Orthorhombic Y3Co2Si2 from first principles

The starting structure is that of Y3Rh2Si2 (Pbcm), with Rh replaced by Co.

VASP relaxed the atoms and the lattice in PBE, with PBE PAW potentials (Si, Co, Y_sv), a 520 eV cutoff, Gaussian smearing of 0.1 eV and 5×4×2 k-points along the computed cell's own vectors. The spins are collinear and spin–orbit coupling is left out, so no moment has an orbital part. An atom's moment is the part within a sphere round it, so the atoms' moments needn't add up to the cell's.

Computing times, on virtual CPUs of a shared server
Method | k-points | Work | Runs | Total CPU time
PBE (VASP) | 5×4×2 | 1 cell of 28 atoms, relaxed | 4 | 9.2 h
A total includes any relaxation, mostly from another method's geometry, and further runs for band edges, spin states, other properties or references, whose cells and meshes can differ.

The PBE formation energy is against the pure elements, each relaxed by the same method, and has no fitted corrections. In a test on known compounds, such values lay typically 0.05 eV per atom from measured enthalpies, and over 0.18 in one case of ten. It doesn't show whether the crystal is stable against other compounds.

The crystal is orthorhombic (Pbcm). Its 28-atom cell in fractional coordinates:
a, b, c = 5.548, 7.605, 12.56 Å; α, β, γ = 90°, 90°, 90°
Si 0.845 0.4029 0.25
Si 0.845 0.0971 0.75
Si 0.155 0.9029 0.25
Si 0.155 0.5971 0.75
Si 0.3914 0.25 0
Si 0.6086 0.75 0.5
Si 0.6086 0.75 0
Si 0.3914 0.25 0.5
Co 0.6322 0.4722 0.0864
Co 0.6322 0.0278 0.9136
Co 0.3678 0.9722 0.4136
Co 0.3678 0.5278 0.5864
Co 0.3678 0.5278 0.9136
Co 0.3678 0.9722 0.0864
Co 0.6322 0.0278 0.5864
Co 0.6322 0.4722 0.4136
Y 0.1375 0.6075 0.1018
Y 0.1375 0.8925 0.8982
Y 0.8625 0.1075 0.3982
Y 0.8625 0.3925 0.6018
Y 0.8625 0.3925 0.8982
Y 0.8625 0.1075 0.1018
Y 0.1375 0.8925 0.6018
Y 0.1375 0.6075 0.3982
Y 0.3715 0.2513 0.25
Y 0.3715 0.2487 0.75
Y 0.6285 0.7513 0.25
Y 0.6285 0.7487 0.75

Spin moments in μB, in the same order of atoms:
PBE: 0.00 0.00 0.00 0.00 0.00 0.00 0.00 0.00 0.00 0.00 0.00 0.00 0.00 0.00 0.00 0.00 0.00 0.00 0.00 0.00 0.00 0.00 0.00 0.00 0.00 0.00 0.00 0.00

Net spin moment of the 28-atom cell: PBE gives 0.00 μB
Formation energy: PBE gives −0.652 eV/atom
Volume: PBE gives 18.93 Å³ per atom

In PBE the state given has no atom with a moment of 0.1 μB or more, and no gap or one of under 0.1 eV. Its spins started with sizes of 2.5 μB on Co. The crystal was first relaxed from a start with parallel spins, and two other patterns of signs were then tried at that geometry. Both ended with much the same moments as the first. An order that wasn't tried may lie lower. The relaxation kept the symmetry of the atoms and their starting spins. Any distortions of under 0.02 Å were then averaged out.